Relaxed structures: CaTiO3

In CaTiO3, every Ca atom was replaced by Zn or Cd. Each began in the structure of CaTiO3, and the atoms and the lattice relaxed within its symmetry.

CaTiO3 (I4/mcm), unstable to distortion according to a learned potential, relaxed in HSE06 (VASP):
{"group": "I4/mcm", "cell": {"a": 5.362, "c": 7.754}, "sites": [["Ca", "4b", 0, 0.5, 0.25], ["O", "4a", 0, 0, 0.25], ["O", "8h", 0.1943, 0.3057, 0.5], ["Ti", "4c", 0, 0, 0]]}

CaTiO3 (I4/mcm), unstable to distortion according to a learned potential, relaxed in vdW-DF-C09 (SIESTA):
{"group": "I4/mcm", "cell": {"a": 5.34, "c": 7.778}, "sites": [["Ca", "4b", 0, 0.5, 0.25], ["O", "4a", 0, 0, 0.25], ["O", "8h", 0.1898, 0.3102, 0.5], ["Ti", "4c", 0, 0, 0]]}

ZnTiO3 (I4/mcm), unstable to distortion according to a learned potential, relaxed in HSE06 (VASP):
{"group": "I4/mcm", "cell": {"a": 5.308, "c": 7.355}, "sites": [["O", "4a", 0, 0, 0.25], ["O", "8h", 0.1663, 0.3337, 0.5], ["Ti", "4c", 0, 0, 0], ["Zn", "4b", 0, 0.5, 0.25]]}

ZnTiO3 (I4/mcm), unstable to distortion according to a learned potential, relaxed in PBEsol (VASP):
{"group": "I4/mcm", "cell": {"a": 5.304, "c": 7.362}, "sites": [["O", "4a", 0, 0, 0.25], ["O", "8h", 0.1643, 0.3357, 0.5], ["Ti", "4c", 0, 0, 0], ["Zn", "4b", 0, 0.5, 0.25]]}

ZnTiO3 (I4/mcm), unstable to distortion according to a learned potential, relaxed in r2SCAN (VASP):
{"group": "I4/mcm", "cell": {"a": 5.321, "c": 7.378}, "sites": [["O", "4a", 0, 0, 0.25], ["O", "8h", 0.1648, 0.3352, 0.5], ["Ti", "4c", 0, 0, 0], ["Zn", "4b", 0, 0.5, 0.25]]}

ZnTiO3 (I4/mcm), unstable to distortion according to a learned potential, relaxed in vdW-DF-C09 (SIESTA):
{"group": "I4/mcm", "cell": {"a": 5.285, "c": 7.399}, "sites": [["O", "4a", 0, 0, 0.25], ["O", "8h", 0.1645, 0.3355, 0.5], ["Ti", "4c", 0, 0, 0], ["Zn", "4b", 0, 0.5, 0.25]]}

CdTiO3 (I4/mcm), unstable to distortion according to a learned potential, relaxed in HSE06 (VASP):
{"group": "I4/mcm", "cell": {"a": 5.374, "c": 7.641}, "sites": [["Cd", "4b", 0, 0.5, 0.25], ["O", "4a", 0, 0, 0.25], ["O", "8h", 0.1826, 0.3174, 0.5], ["Ti", "4c", 0, 0, 0]]}

CdTiO3 (I4/mcm), unstable to distortion according to a learned potential, relaxed in PBEsol (VASP):
{"group": "I4/mcm", "cell": {"a": 5.37, "c": 7.647}, "sites": [["Cd", "4b", 0, 0.5, 0.25], ["O", "4a", 0, 0, 0.25], ["O", "8h", 0.1798, 0.3202, 0.5], ["Ti", "4c", 0, 0, 0]]}

CdTiO3 (I4/mcm), unstable to distortion according to a learned potential, relaxed in vdW-DF-C09 (SIESTA):
{"group": "I4/mcm", "cell": {"a": 5.35, "c": 7.678}, "sites": [["Cd", "4b", 0, 0.5, 0.25], ["O", "4a", 0, 0, 0.25], ["O", "8h", 0.1798, 0.3202, 0.5], ["Ti", "4c", 0, 0, 0]]}
